Relaxed structures: Co3Ag2Cu3

One point defect at a time was put into Co3Ag2Cu3: Co vacancy (next to 5 Ag, 2 Co and 5 Cu); Cu-on-Co antisite (next to 2 Ag, 4 Co and 6 Cu); Cu vacancy (next to 3 Ag, 5 Co and 4 Cu). The perfect cell has 24 atoms. Its lattice was held, and the atoms relaxed.

Co3Ag2Cu3 (Cm), spin-polarized, relaxed in r2SCAN:
{"group": "Cm", "cell": {"a": 8.998, "b": 2.647, "c": 8.938, "beta": 103.57}, "sites": [["Ag", "2a", 0.2572, 0, 0.882], ["Ag", "2a", 0.4957, 0.5, 0.495], ["Co", "2a", 0.2357, 0, 0.3606], ["Co", "2a", 0.251, 0.5, 0.1455], ["Co", "2a", 0.4959, 0, 0.7557], ["Cu", "2a", 0.0161, 0, 0.0072], ["Cu", "2a", 0.2546, 0.5, 0.6182], ["Cu", "2a", 0.4937, 0, 0.2359]]}

A neutral Co vacancy (next to 5 Ag, 2 Co and 5 Cu) in Co3Ag2Cu3 (Cm), 24-atom cell, spin-polarized, relaxed in r2SCAN:
23
Lattice="-4.4975 -3.9703 0.1151 -4.4975 3.9703 0.1151 1.8735 0 -8.7396" pbc="T T T"
Ag -0.762 0 -7.589
Ag -5.009 -1.317 -7.436
Ag -5.009 1.317 -7.436
Co -3.003 -2.816 -6.541
Co -3.003 2.816 -6.541
Cu -1.197 -1.344 -5.327
Cu -1.197 1.344 -5.327
Cu -5.703 0 -5.136
Ag -3.567 -1.315 -4.34
Ag 0.876 0 -4.324
Ag -3.567 1.315 -4.34
Co -1.523 0 -3.085
Co -5.992 -1.341 -2.962
Co -5.992 1.341 -2.962
Cu -3.992 -2.632 -1.996
Cu -4.002 0 -2
Cu -3.992 2.632 -1.996
Co -1.978 -1.31 -1.158
Co -1.978 1.31 -1.158
Co -6.465 0 -1.052
Cu -0.031 0 -0.107
Cu -4.567 -1.359 0.032
Cu -4.567 1.359 0.032

A neutral Co vacancy (next to 5 Ag, 2 Co and 5 Cu) in Co3Ag2Cu3 (Cm), 24-atom cell, spin-polarized, relaxed in PBEsol:
23
Lattice="-4.3756 -3.9051 0.0639 -4.3756 3.9051 0.0639 1.7232 0 -8.7466" pbc="T T T"
Ag -0.831 0 -7.638
Ag -4.988 -1.294 -7.536
Ag -4.988 1.294 -7.536
Co -3.024 -2.767 -6.573
Co -3.024 2.767 -6.573
Cu -1.175 -1.318 -5.385
Cu -1.175 1.318 -5.385
Cu -5.587 0 -5.244
Ag -3.497 -1.293 -4.37
Ag -3.497 1.293 -4.37
Ag 0.824 0 -4.31
Co -1.524 0 -3.092
Co -5.868 -1.317 -3.035
Co -5.868 1.317 -3.035
Cu -3.925 0 -2.06
Cu -3.919 -2.596 -2.048
Cu -3.919 2.596 -2.048
Co -1.947 -1.3 -1.196
Co -1.947 1.3 -1.196
Co -6.307 0 -1.143
Cu -0.054 0 -0.085
Cu -4.445 -1.336 -0.018
Cu -4.445 1.336 -0.018

A neutral Cu-on-Co antisite (next to 2 Ag, 4 Co and 6 Cu) in Co3Ag2Cu3 (Cm), 24-atom cell, spin-polarized, relaxed in r2SCAN:
24
Lattice="-4.4975 -3.9703 0.1151 -4.4975 3.9703 0.1151 1.8735 0 -8.7396" pbc="T T T"
Ag -0.644 0 -7.639
Ag -5.161 -1.326 -7.534
Ag -5.161 1.326 -7.534
Co -3.042 -2.608 -6.494
Co -3.052 0 -6.497
Co -3.042 2.608 -6.494
Cu -1.135 -1.318 -5.335
Cu -1.135 1.318 -5.335
Cu -5.652 0 -5.23
Ag -3.539 -1.321 -4.208
Ag -3.539 1.321 -4.208
Ag -8.035 0 -4.105
Co -1.445 0 -3.076
Co -5.944 -1.326 -2.999
Co -5.944 1.326 -2.999
Cu -3.987 -2.643 -1.954
Cu -4.001 0 -1.96
Cu -3.987 2.643 -1.954
Co -1.972 -1.307 -1.221
Co -1.972 1.307 -1.221
Cu -6.506 0 -1.02
Cu -0.122 0 -0.059
Cu -4.625 -1.32 0.036
Cu -4.625 1.32 0.036

A neutral Cu-on-Co antisite (next to 2 Ag, 4 Co and 6 Cu) in Co3Ag2Cu3 (Cm), 24-atom cell, spin-polarized, relaxed in PBEsol:
24
Lattice="-4.3756 -3.9051 0.0639 -4.3756 3.9051 0.0639 1.7232 0 -8.7466" pbc="T T T"
Ag -0.711 0 -7.672
Ag -5.076 -1.307 -7.601
Ag -5.076 1.307 -7.601
Co -3.042 -2.614 -6.539
Co -3.039 0 -6.546
Co -3.042 2.614 -6.539
Cu -1.169 -1.301 -5.391
Cu -1.169 1.301 -5.391
Cu -5.543 0 -5.326
Ag -3.509 -1.301 -4.284
Ag -3.509 1.301 -4.284
Ag -7.866 0 -4.205
Co -1.466 0 -3.13
Co -5.852 -1.334 -3.047
Co -5.852 1.334 -3.047
Cu -3.91 -2.599 -2.025
Cu -3.948 0 -2.032
Cu -3.91 2.599 -2.025
Co -1.934 -1.259 -1.254
Co -1.934 1.259 -1.254
Cu -6.341 0 -1.079
Cu -4.46 -1.314 0.006
Cu -0.1 0 -0.043
Cu -4.46 1.314 0.006

A neutral Cu vacancy (next to 3 Ag, 5 Co and 4 Cu) in Co3Ag2Cu3 (Cm), 24-atom cell, spin-polarized, relaxed in PBEsol:
23
Lattice="-4.3756 -3.9051 0.0639 -4.3756 3.9051 0.0639 1.7232 0 -8.7466" pbc="T T T"
Ag -5.165 -1.29 -7.667
Ag -0.635 0 -7.725
Ag -5.165 1.29 -7.667
Co -3.067 0 -6.556
Co -3.077 -2.57 -6.526
Co -3.077 2.57 -6.526
Cu -1.16 -1.293 -5.42
Cu -5.552 0 -5.361
Cu -1.16 1.293 -5.42
Ag -3.497 -1.301 -4.261
Ag -3.497 1.301 -4.261
Ag -7.864 0 -4.183
Co -1.45 0 -3.097
Co -5.827 -1.322 -3.045
Co -5.827 1.322 -3.045
Cu -3.891 0 -2.006
Cu -3.91 -2.635 -1.942
Cu -3.91 2.635 -1.942
Co -1.92 -1.309 -1.233
Co -6.263 0 -1.201
Co -1.92 1.309 -1.233
Cu -4.499 -1.285 0.033
Cu -4.499 1.285 0.033
